Relaxed structures: GaInAsSb

In GaInAsSb, every Sb atom was replaced by N or Bi. Each began in the structure of GaInAsSb, and the atoms and the lattice relaxed within its symmetry.

GaInAsN (R3m), relaxed in PBE (VASP):
{"group": "R3m", "cell": {"a": 3.727, "c": 19.773}, "sites": [["As", "3a", 0, 0, 0.1148], ["Ga", "3a", 0, 0, 0.9869], ["In", "3a", 0, 0, 0.519], ["N", "3a", 0, 0, 0.6294]]}

GaInAsBi (R3m), relaxed in PBE (VASP):
{"group": "R3m", "cell": {"a": 4.469, "c": 21.85}, "sites": [["As", "3a", 0, 0, 0.879], ["Bi", "3a", 0, 0, 0.3712], ["Ga", "3a", 0, 0, 0.9933], ["In", "3a", 0, 0, 0.5066]]}

GaInAsBi (R3m), held on the lattice of GaInAsSb, relaxed in PBE (VASP):
{"group": "R3m", "cell": {"a": 4.388, "c": 21.472}, "sites": [["As", "3a", 0, 0, 0.1211], ["Bi", "3a", 0, 0, 0.6287], ["Ga", "3a", 0, 0, 0.0066], ["In", "3a", 0, 0, 0.4936]]}
